Relaxed structures: BaAl2HfO6

Hydrostatic pressure was applied to BaAl2HfO6. The atoms and the lattice relaxed at each pressure.

BaAl2HfO6 (P4/mmm), at 2.5 GPa, relaxed in r2SCAN (our DFT code):
{"group": "P4/mmm", "cell": {"a": 3.727, "c": 7.416}, "sites": [["Al", "2g", 0, 0, 0.2414], ["Ba", "1d", 0.5, 0.5, 0.5], ["Hf", "1c", 0.5, 0.5, 0], ["O", "1a", 0, 0, 0], ["O", "1b", 0, 0, 0.5], ["O", "4i", 0, 0.5, 0.2114]]}

BaAl2HfO6 (P4/mmm), at 2.5 GPa, relaxed in PBE (GPAW):
{"group": "P4/mmm", "cell": {"a": 3.765, "c": 7.501}, "sites": [["Al", "2g", 0, 0, 0.2416], ["Ba", "1d", 0.5, 0.5, 0.5], ["Hf", "1c", 0.5, 0.5, 0], ["O", "1a", 0, 0, 0], ["O", "1b", 0, 0, 0.5], ["O", "4i", 0, 0.5, 0.2108]]}

BaAl2HfO6 (P4/mmm), at 2.5 GPa, relaxed in revTPSS (VASP):
{"group": "P4/mmm", "cell": {"a": 3.729, "c": 7.42}, "sites": [["Al", "2g", 0, 0, 0.2425], ["Ba", "1d", 0.5, 0.5, 0.5], ["Hf", "1c", 0.5, 0.5, 0], ["O", "1a", 0, 0, 0], ["O", "1b", 0, 0, 0.5], ["O", "4i", 0, 0.5, 0.2115]]}

BaAl2HfO6 (P4/mmm), at 5 GPa, relaxed in r2SCAN (our DFT code):
{"group": "P4/mmm", "cell": {"a": 3.714, "c": 7.386}, "sites": [["Al", "2g", 0, 0, 0.2419], ["Ba", "1d", 0.5, 0.5, 0.5], ["Hf", "1c", 0.5, 0.5, 0], ["O", "1a", 0, 0, 0], ["O", "1b", 0, 0, 0.5], ["O", "4i", 0, 0.5, 0.2117]]}

BaAl2HfO6 (P4/mmm), at 5 GPa, relaxed in PBE (GPAW):
{"group": "P4/mmm", "cell": {"a": 3.75, "c": 7.467}, "sites": [["Al", "2g", 0, 0, 0.2422], ["Ba", "1d", 0.5, 0.5, 0.5], ["Hf", "1c", 0.5, 0.5, 0], ["O", "1a", 0, 0, 0], ["O", "1b", 0, 0, 0.5], ["O", "4i", 0, 0.5, 0.2112]]}

BaAl2HfO6 (P4/mmm), at 7.5 GPa, relaxed in r2SCAN (our DFT code):
{"group": "P4/mmm", "cell": {"a": 3.701, "c": 7.358}, "sites": [["Al", "2g", 0, 0, 0.2424], ["Ba", "1d", 0.5, 0.5, 0.5], ["Hf", "1c", 0.5, 0.5, 0], ["O", "1a", 0, 0, 0], ["O", "1b", 0, 0, 0.5], ["O", "4i", 0, 0.5, 0.2121]]}

BaAl2HfO6 (P4/mmm), at 7.5 GPa, relaxed in PBE (GPAW):
{"group": "P4/mmm", "cell": {"a": 3.736, "c": 7.436}, "sites": [["Al", "2g", 0, 0, 0.2427], ["Ba", "1d", 0.5, 0.5, 0.5], ["Hf", "1c", 0.5, 0.5, 0], ["O", "1a", 0, 0, 0], ["O", "1b", 0, 0, 0.5], ["O", "4i", 0, 0.5, 0.2116]]}

BaAl2HfO6 (P4/mmm), at 7.5 GPa, relaxed in revTPSS (VASP):
{"group": "P4/mmm", "cell": {"a": 3.702, "c": 7.361}, "sites": [["Al", "2g", 0, 0, 0.2434], ["Ba", "1d", 0.5, 0.5, 0.5], ["Hf", "1c", 0.5, 0.5, 0], ["O", "1a", 0, 0, 0], ["O", "1b", 0, 0, 0.5], ["O", "4i", 0, 0.5, 0.2122]]}
